Relaxed structures: Pt2Si

Biaxial strain was applied to Pt2Si in the (100) plane. Positive strain is tensile. The atoms and the rest of the lattice relaxed, so that the only stress is the imposed one.

Pt2Si (I4/mmm), relaxed in PBEsol (GPAW):
{"group": "I4/mmm", "cell": {"a": 3.933, "c": 5.963}, "sites": [["Pt", "4d", 0, 0.5, 0.25], ["Si", "2a", 0, 0, 0]]}

Pt2Si (I4/mmm), relaxed in WC (ABINIT):
{"group": "I4/mmm", "cell": {"a": 3.941, "c": 5.966}, "sites": [["Pt", "4d", 0, 0.5, 0.25], ["Si", "2a", 0, 0, 0]]}

Pt2Si (I4/mmm), relaxed in r2SCAN+D3(BJ)-ATM+SOC (our DFT code):
{"group": "I4/mmm", "cell": {"a": 3.937, "c": 5.921}, "sites": [["Pt", "4d", 0, 0.5, 0.25], ["Si", "2a", 0, 0, 0]]}

Pt2Si (I4/mmm), relaxed in SCAN+rVV10 (VASP):
{"group": "I4/mmm", "cell": {"a": 3.893, "c": 5.892}, "sites": [["Pt", "4d", 0, 0.5, 0.25], ["Si", "2a", 0, 0, 0]]}

Pt2Si (I4/mmm), relaxed in HSE06 (our DFT code):
{"group": "I4/mmm", "cell": {"a": 3.933, "c": 5.946}, "sites": [["Pt", "4d", 0, 0.5, 0.25], ["Si", "2a", 0, 0, 0]]}

Pt2Si (I4/mmm), +1.2% biaxial strain in the (100) plane, relaxed in r2SCAN (our DFT code):
{"group": "Immm", "cell": {"a": 3.887, "b": 3.99, "c": 6.036}, "sites": [["Pt", "4j", 0, 0.5, 0.2486], ["Si", "2a", 0, 0, 0]]}

Pt2Si (I4/mmm), +1.2% biaxial strain in the (100) plane, relaxed in PBEsol (GPAW):
{"group": "Immm", "cell": {"a": 3.876, "b": 3.98, "c": 6.034}, "sites": [["Pt", "4j", 0, 0.5, 0.2482], ["Si", "2a", 0, 0, 0]]}

Pt2Si (I4/mmm), +1.2% biaxial strain in the (100) plane, relaxed in r2SCAN+D3(BJ)-ATM+SOC (our DFT code):
{"group": "Immm", "cell": {"a": 3.881, "b": 3.984, "c": 5.993}, "sites": [["Pt", "4j", 0, 0.5, 0.2485], ["Si", "2a", 0, 0, 0]]}

Pt2Si (I4/mmm), +1.2% biaxial strain in the (100) plane, relaxed in SCAN+rVV10 (VASP):
{"group": "Immm", "cell": {"a": 3.84, "b": 3.94, "c": 5.963}, "sites": [["Pt", "4j", 0, 0.5, 0.2484], ["Si", "2a", 0, 0, 0]]}

Pt2Si (I4/mmm), +2.4% biaxial strain in the (100) plane, relaxed in r2SCAN (our DFT code):
{"group": "Immm", "cell": {"a": 3.828, "b": 4.037, "c": 6.107}, "sites": [["Pt", "4j", 0, 0.5, 0.247], ["Si", "2a", 0, 0, 0]]}

Pt2Si (I4/mmm), +2.4% biaxial strain in the (100) plane, relaxed in PBEsol (GPAW):
{"group": "Immm", "cell": {"a": 3.814, "b": 4.027, "c": 6.106}, "sites": [["Pt", "4j", 0, 0.5, 0.2463], ["Si", "2a", 0, 0, 0]]}

Pt2Si (I4/mmm), +2.4% biaxial strain in the (100) plane, relaxed in r2SCAN+D3(BJ)-ATM+SOC (our DFT code):
{"group": "Immm", "cell": {"a": 3.821, "b": 4.031, "c": 6.064}, "sites": [["Pt", "4j", 0, 0.5, 0.2468], ["Si", "2a", 0, 0, 0]]}

Pt2Si (I4/mmm), +2.4% biaxial strain in the (100) plane, relaxed in SCAN+rVV10 (VASP):
{"group": "Immm", "cell": {"a": 3.781, "b": 3.987, "c": 6.034}, "sites": [["Pt", "4j", 0, 0.5, 0.2466], ["Si", "2a", 0, 0, 0]]}

Pt2Si (I4/mmm), +2.4% biaxial strain in the (100) plane, relaxed in HSE06 (our DFT code):
{"group": "Immm", "cell": {"a": 3.813, "b": 4.027, "c": 6.091}, "sites": [["Pt", "4j", 0, 0.5, 0.247], ["Si", "2a", 0, 0, 0]]}

Pt2Si (I4/mmm), +3.6% biaxial strain in the (100) plane, relaxed in r2SCAN (our DFT code):
{"group": "Immm", "cell": {"a": 3.768, "b": 4.084, "c": 6.179}, "sites": [["Pt", "4j", 0, 0.5, 0.2453], ["Si", "2a", 0, 0, 0]]}

Pt2Si (I4/mmm), +3.6% biaxial strain in the (100) plane, relaxed in PBEsol (GPAW):
{"group": "Immm", "cell": {"a": 3.752, "b": 4.074, "c": 6.177}, "sites": [["Pt", "4j", 0, 0.5, 0.2442], ["Si", "2a", 0, 0, 0]]}

Pt2Si (I4/mmm), +3.6% biaxial strain in the (100) plane, relaxed in WC (ABINIT):
{"group": "Immm", "cell": {"a": 3.761, "b": 4.082, "c": 6.181}, "sites": [["Pt", "4j", 0, 0.5, 0.2445], ["Si", "2a", 0, 0, 0]]}

Pt2Si (I4/mmm), +3.6% biaxial strain in the (100) plane, relaxed in r2SCAN+D3(BJ)-ATM+SOC (our DFT code):
{"group": "Immm", "cell": {"a": 3.761, "b": 4.079, "c": 6.135}, "sites": [["Pt", "4j", 0, 0.5, 0.245], ["Si", "2a", 0, 0, 0]]}

Pt2Si (I4/mmm), +3.6% biaxial strain in the (100) plane, relaxed in SCAN+rVV10 (VASP):
{"group": "Immm", "cell": {"a": 3.723, "b": 4.033, "c": 6.104}, "sites": [["Pt", "4j", 0, 0.5, 0.2449], ["Si", "2a", 0, 0, 0]]}

Pt2Si (I4/mmm), +3.6% biaxial strain in the (100) plane, relaxed in HSE06 (our DFT code):
{"group": "Immm", "cell": {"a": 3.759, "b": 4.074, "c": 6.162}, "sites": [["Pt", "4j", 0, 0.5, 0.2457], ["Si", "2a", 0, 0, 0]]}

Pt2Si (I4/mmm), +3.6% biaxial strain in the (100) plane, other dimensions held, relaxed in r2SCAN (our DFT code):
{"group": "Immm", "cell": {"a": 3.942, "b": 4.084, "c": 6.179}, "sites": [["Pt", "4j", 0, 0.5, 0.2488], ["Si", "2a", 0, 0, 0]]}

Pt2Si (I4/mmm), +3.6% biaxial strain in the (100) plane, other dimensions held, relaxed in PBEsol (GPAW):
{"group": "Immm", "cell": {"a": 3.933, "b": 4.074, "c": 6.177}, "sites": [["Pt", "4j", 0, 0.5, 0.2484], ["Si", "2a", 0, 0, 0]]}

Pt2Si (I4/mmm), +3.6% biaxial strain in the (100) plane, other dimensions held, relaxed in r2SCAN+D3(BJ)-ATM+SOC (our DFT code):
{"group": "Immm", "cell": {"a": 3.937, "b": 4.079, "c": 6.135}, "sites": [["Pt", "4j", 0, 0.5, 0.2487], ["Si", "2a", 0, 0, 0]]}

Pt2Si (I4/mmm), +3.6% biaxial strain in the (100) plane, other dimensions held, relaxed in SCAN+rVV10 (VASP):
{"group": "Immm", "cell": {"a": 3.893, "b": 4.033, "c": 6.104}, "sites": [["Pt", "4j", 0, 0.5, 0.2484], ["Si", "2a", 0, 0, 0]]}

Pt2Si (I4/mmm), +3.6% biaxial strain in the (100) plane, other dimensions held, relaxed in HSE06 (our DFT code):
{"group": "Immm", "cell": {"a": 3.932, "b": 4.074, "c": 6.162}, "sites": [["Pt", "4j", 0, 0.5, 0.2488], ["Si", "2a", 0, 0, 0]]}
